Relaxed structures: BiOF

In BiOF, every Bi atom was replaced by Y, La or Er. Each began in the structure of BiOF, and the atoms and the lattice relaxed within its symmetry.

BiOF (R-3m), relaxed in rVV10 (our DFT code):
{"group": "R-3m", "cell": {"a": 4.024, "c": 20.327}, "sites": [["Bi", "6c", 0, 0, 0.2401], ["F", "6c", 0, 0, 0.3761], ["O", "6c", 0, 0, 0.1272]]}

BiOF (R-3m), relaxed in vdW-DF3-opt2 (Quantum ESPRESSO):
{"group": "R-3m", "cell": {"a": 3.988, "c": 20.209}, "sites": [["Bi", "6c", 0, 0, 0.2397], ["F", "6c", 0, 0, 0.377], ["O", "6c", 0, 0, 0.1276]]}

BiOF (R-3m), relaxed in r2SCAN+D3(BJ) (VASP):
{"group": "R-3m", "cell": {"a": 3.973, "c": 20.099}, "sites": [["Bi", "6c", 0, 0, 0.2394], ["F", "6c", 0, 0, 0.3779], ["O", "6c", 0, 0, 0.128]]}

BiOF (R-3m), relaxed in rev-vdW-DF2 (CP2K):
{"group": "R-3m", "cell": {"a": 4.044, "c": 20.395}, "sites": [["Bi", "6c", 0, 0, 0.2403], ["F", "6c", 0, 0, 0.3763], ["O", "6c", 0, 0, 0.1274]]}

YOF (R-3m), relaxed in rVV10 (our DFT code):
{"group": "R-3m", "cell": {"a": 3.828, "c": 19.053}, "sites": [["F", "6c", 0, 0, 0.3693], ["O", "6c", 0, 0, 0.1211], ["Y", "6c", 0, 0, 0.2417]]}

YOF (R-3m), relaxed in r2SCAN+D3(BJ) (VASP):
{"group": "R-3m", "cell": {"a": 3.788, "c": 18.847}, "sites": [["F", "6c", 0, 0, 0.3694], ["O", "6c", 0, 0, 0.1211], ["Y", "6c", 0, 0, 0.2417]]}

LaOF (R-3m), relaxed in rVV10 (our DFT code):
{"group": "R-3m", "cell": {"a": 4.076, "c": 20.338}, "sites": [["F", "6c", 0, 0, 0.3703], ["La", "6c", 0, 0, 0.2422], ["O", "6c", 0, 0, 0.1224]]}

LaOF (R-3m), relaxed in vdW-DF3-opt2 (Quantum ESPRESSO):
{"group": "R-3m", "cell": {"a": 4.042, "c": 20.186}, "sites": [["F", "6c", 0, 0, 0.3706], ["La", "6c", 0, 0, 0.2419], ["O", "6c", 0, 0, 0.1227]]}

LaOF (R-3m), relaxed in r2SCAN+D3(BJ) (VASP):
{"group": "R-3m", "cell": {"a": 4.033, "c": 20.131}, "sites": [["F", "6c", 0, 0, 0.3705], ["La", "6c", 0, 0, 0.242], ["O", "6c", 0, 0, 0.1226]]}

LaOF (R-3m), relaxed in rev-vdW-DF2 (CP2K):
{"group": "R-3m", "cell": {"a": 4.066, "c": 20.294}, "sites": [["F", "6c", 0, 0, 0.3708], ["La", "6c", 0, 0, 0.2418], ["O", "6c", 0, 0, 0.1227]]}

ErOF (R-3m), spin-polarized, relaxed in rVV10 (our DFT code):
{"group": "R-3m", "cell": {"a": 3.817, "c": 18.981}, "sites": [["Er", "6c", 0, 0, 0.2415], ["F", "6c", 0, 0, 0.3703], ["O", "6c", 0, 0, 0.1212]]}

ErOF (R-3m), spin-polarized, relaxed in r2SCAN+D3(BJ) (VASP):
{"group": "R-3m", "cell": {"a": 3.771, "c": 18.734}, "sites": [["Er", "6c", 0, 0, 0.2415], ["F", "6c", 0, 0, 0.3702], ["O", "6c", 0, 0, 0.1211]]}

YOF (R-3m), held on the lattice of BiOF, relaxed in rVV10 (our DFT code):
{"group": "R-3m", "cell": {"a": 4.024, "c": 20.327}, "sites": [["F", "6c", 0, 0, 0.376], ["O", "6c", 0, 0, 0.1246], ["Y", "6c", 0, 0, 0.237]]}

YOF (R-3m), held on the lattice of BiOF, relaxed in r2SCAN+D3(BJ) (VASP):
{"group": "R-3m", "cell": {"a": 3.973, "c": 20.099}, "sites": [["F", "6c", 0, 0, 0.3757], ["O", "6c", 0, 0, 0.1245], ["Y", "6c", 0, 0, 0.2371]]}
